Relaxed structures: HfPd7

In HfPd7 at 3 GPa, every Hf atom was replaced by Ti, Zr or Nb. Each began in the structure of HfPd7, and the atoms and the lattice relaxed at 3 GPa within its symmetry.

HfPd7 (Fm-3m), at 3 GPa, relaxed in optB86b-vdW (VASP):
{"group": "Fm-3m", "cell": {"a": 7.848}, "sites": [["Hf", "4a", 0, 0, 0], ["Pd", "4b", 0, 0, 0.5], ["Pd", "24d", 0, 0.25, 0.25]]}

HfPd7 (Fm-3m), at 3 GPa, relaxed in optPBE-vdW (VASP):
{"group": "Fm-3m", "cell": {"a": 7.937}, "sites": [["Hf", "4a", 0, 0, 0], ["Pd", "4b", 0, 0, 0.5], ["Pd", "24d", 0, 0.25, 0.25]]}

HfPd7 (Fm-3m), at 3 GPa, relaxed in LAK (VASP):
{"group": "Fm-3m", "cell": {"a": 8.041}, "sites": [["Hf", "4a", 0, 0, 0], ["Pd", "4b", 0, 0, 0.5], ["Pd", "24d", 0, 0.25, 0.25]]}

HfPd7 (Fm-3m), at 3 GPa, relaxed in HSE06 (VASP):
{"group": "Fm-3m", "cell": {"a": 7.856}, "sites": [["Hf", "4a", 0, 0, 0], ["Pd", "4b", 0, 0, 0.5], ["Pd", "24d", 0, 0.25, 0.25]]}

HfPd7 (Fm-3m), at 3 GPa, relaxed in LDA (SIESTA):
{"group": "Fm-3m", "cell": {"a": 7.721}, "sites": [["Hf", "4a", 0, 0, 0], ["Pd", "4b", 0, 0, 0.5], ["Pd", "24d", 0, 0.25, 0.25]]}

TiPd7 (Fm-3m), at 3 GPa, relaxed in r2SCAN (VASP):
{"group": "Fm-3m", "cell": {"a": 7.777}, "sites": [["Pd", "4b", 0, 0, 0.5], ["Pd", "24d", 0, 0.25, 0.25], ["Ti", "4a", 0, 0, 0]]}

TiPd7 (Fm-3m), at 3 GPa, relaxed in PBEsol (GPAW):
{"group": "Fm-3m", "cell": {"a": 7.717}, "sites": [["Pd", "4b", 0, 0, 0.5], ["Pd", "24d", 0, 0.25, 0.25], ["Ti", "4a", 0, 0, 0]]}

TiPd7 (Fm-3m), at 3 GPa, relaxed in optB86b-vdW (VASP):
{"group": "Fm-3m", "cell": {"a": 7.763}, "sites": [["Pd", "4b", 0, 0, 0.5], ["Pd", "24d", 0, 0.25, 0.25], ["Ti", "4a", 0, 0, 0]]}

TiPd7 (Fm-3m), at 3 GPa, relaxed in optPBE-vdW (VASP):
{"group": "Fm-3m", "cell": {"a": 7.852}, "sites": [["Pd", "4b", 0, 0, 0.5], ["Pd", "24d", 0, 0.25, 0.25], ["Ti", "4a", 0, 0, 0]]}

TiPd7 (Fm-3m), at 3 GPa, relaxed in LAK (VASP):
{"group": "Fm-3m", "cell": {"a": 7.959}, "sites": [["Pd", "4b", 0, 0, 0.5], ["Pd", "24d", 0, 0.25, 0.25], ["Ti", "4a", 0, 0, 0]]}

TiPd7 (Fm-3m), at 3 GPa, relaxed in HSE06 (VASP):
{"group": "Fm-3m", "cell": {"a": 7.765}, "sites": [["Pd", "4b", 0, 0, 0.5], ["Pd", "24d", 0, 0.25, 0.25], ["Ti", "4a", 0, 0, 0]]}

ZrPd7 (Fm-3m), at 3 GPa, relaxed in r2SCAN (VASP):
{"group": "Fm-3m", "cell": {"a": 7.879}, "sites": [["Pd", "4b", 0, 0, 0.5], ["Pd", "24d", 0, 0.25, 0.25], ["Zr", "4a", 0, 0, 0]]}

ZrPd7 (Fm-3m), at 3 GPa, relaxed in PBEsol (GPAW):
{"group": "Fm-3m", "cell": {"a": 7.815}, "sites": [["Pd", "4b", 0, 0, 0.5], ["Pd", "24d", 0, 0.25, 0.25], ["Zr", "4a", 0, 0, 0]]}

ZrPd7 (Fm-3m), at 3 GPa, relaxed in optB86b-vdW (VASP):
{"group": "Fm-3m", "cell": {"a": 7.866}, "sites": [["Pd", "4b", 0, 0, 0.5], ["Pd", "24d", 0, 0.25, 0.25], ["Zr", "4a", 0, 0, 0]]}

ZrPd7 (Fm-3m), at 3 GPa, relaxed in optPBE-vdW (VASP):
{"group": "Fm-3m", "cell": {"a": 7.955}, "sites": [["Pd", "4b", 0, 0, 0.5], ["Pd", "24d", 0, 0.25, 0.25], ["Zr", "4a", 0, 0, 0]]}

ZrPd7 (Fm-3m), at 3 GPa, relaxed in LAK (VASP):
{"group": "Fm-3m", "cell": {"a": 8.069}, "sites": [["Pd", "4b", 0, 0, 0.5], ["Pd", "24d", 0, 0.25, 0.25], ["Zr", "4a", 0, 0, 0]]}

ZrPd7 (Fm-3m), at 3 GPa, relaxed in HSE06 (VASP):
{"group": "Fm-3m", "cell": {"a": 7.873}, "sites": [["Pd", "4b", 0, 0, 0.5], ["Pd", "24d", 0, 0.25, 0.25], ["Zr", "4a", 0, 0, 0]]}

NbPd7 (Fm-3m), at 3 GPa, relaxed in r2SCAN (VASP):
{"group": "Fm-3m", "cell": {"a": 7.819}, "sites": [["Nb", "4a", 0, 0, 0], ["Pd", "4b", 0, 0, 0.5], ["Pd", "24d", 0, 0.25, 0.25]]}

NbPd7 (Fm-3m), at 3 GPa, relaxed in PBEsol (GPAW):
{"group": "Fm-3m", "cell": {"a": 7.759}, "sites": [["Nb", "4a", 0, 0, 0], ["Pd", "4b", 0, 0, 0.5], ["Pd", "24d", 0, 0.25, 0.25]]}

NbPd7 (Fm-3m), at 3 GPa, relaxed in optB86b-vdW (VASP):
{"group": "Fm-3m", "cell": {"a": 7.814}, "sites": [["Nb", "4a", 0, 0, 0], ["Pd", "4b", 0, 0, 0.5], ["Pd", "24d", 0, 0.25, 0.25]]}

NbPd7 (Fm-3m), at 3 GPa, relaxed in optPBE-vdW (VASP):
{"group": "Fm-3m", "cell": {"a": 7.893}, "sites": [["Nb", "4a", 0, 0, 0], ["Pd", "4b", 0, 0, 0.5], ["Pd", "24d", 0, 0.25, 0.25]]}

NbPd7 (Fm-3m), at 3 GPa, relaxed in LAK (VASP):
{"group": "Fm-3m", "cell": {"a": 8.0}, "sites": [["Nb", "4a", 0, 0, 0], ["Pd", "4b", 0, 0, 0.5], ["Pd", "24d", 0, 0.25, 0.25]]}

NbPd7 (Fm-3m), at 3 GPa, relaxed in HSE06 (VASP):
{"group": "Fm-3m", "cell": {"a": 7.801}, "sites": [["Nb", "4a", 0, 0, 0], ["Pd", "4b", 0, 0, 0.5], ["Pd", "24d", 0, 0.25, 0.25]]}

NbPd7 (Fm-3m), at 3 GPa, relaxed in LDA (SIESTA):
{"group": "Fm-3m", "cell": {"a": 7.688}, "sites": [["Nb", "4a", 0, 0, 0], ["Pd", "4b", 0, 0, 0.5], ["Pd", "24d", 0, 0.25, 0.25]]}
